Relaxed structures from a DFT study of 2H-WSe2 (P63/mmc) with N on 6.25% of the Se sites (2.0×10²¹ cm⁻³); bulk layered crystal, periodic array of neutral dopants, at the undoped r2SCAN+rVV10 lattice

They can include metastable forms, forms that only their symmetry keeps from distorting, and reference structures, such as a clean host or a free molecule. Many lattices were held, and may come from another functional.

A doped cell (W8NSe15), relaxed in r2SCAN+rVV10 on the undoped crystal's lattice:
{"group": "P3m1", "cell": {"a": 6.6, "c": 13.151}, "sites": [["N", "1b", "1/3", "2/3", 0.6743], ["Se", "1a", 0, 0, 0.1248], ["Se", "1a", 0, 0, 0.3789], ["Se", "1b", "1/3", "2/3", 0.8884], ["Se", "3d", 0.001, 0.5005, 0.3786], ["Se", "3d", 0.3362, 0.1681, 0.8702], ["Se", "3d", 0.3362, 0.1681, 0.6204], ["Se", "3d", 0.5005, 0.001, 0.125], ["W", "1a", 0, 0, 0.7451], ["W", "1b", "1/3", "2/3", 0.2512], ["W", "3d", 0.025, 0.5125, 0.7464], ["W", "3d", 0.3332, 0.1666, 0.252]]}
